Relaxed structures: Al4SnSiO10

In Al4SnSiO10, every Al atom was replaced by Ga or In. Each began in the structure of Al4SnSiO10, and the atoms and the lattice relaxed within its symmetry.

Ga4SnSiO10 (Amm2), held on the lattice of Al4SnSiO10, relaxed in PBEsol:
{"group": "Amm2", "cell": {"a": 9.646, "b": 3.582, "c": 9.399}, "sites": [["Ga", "4c", 0.202, 0, 0.8618], ["Ga", "4c", 0.3293, 0, 0.1337], ["O", "2a", 0, 0, 0.7778], ["O", "2b", 0.5, 0, 0.2706], ["O", "4c", 0.1474, 0, 0.0465], ["O", "4c", 0.1882, 0, 0.3054], ["O", "4c", 0.3572, 0, 0.6858], ["O", "4c", 0.3785, 0, 0.9425], ["Si", "2b", 0.5, 0, 0.8141], ["Sn", "2a", 0, 0, 0.186]]}
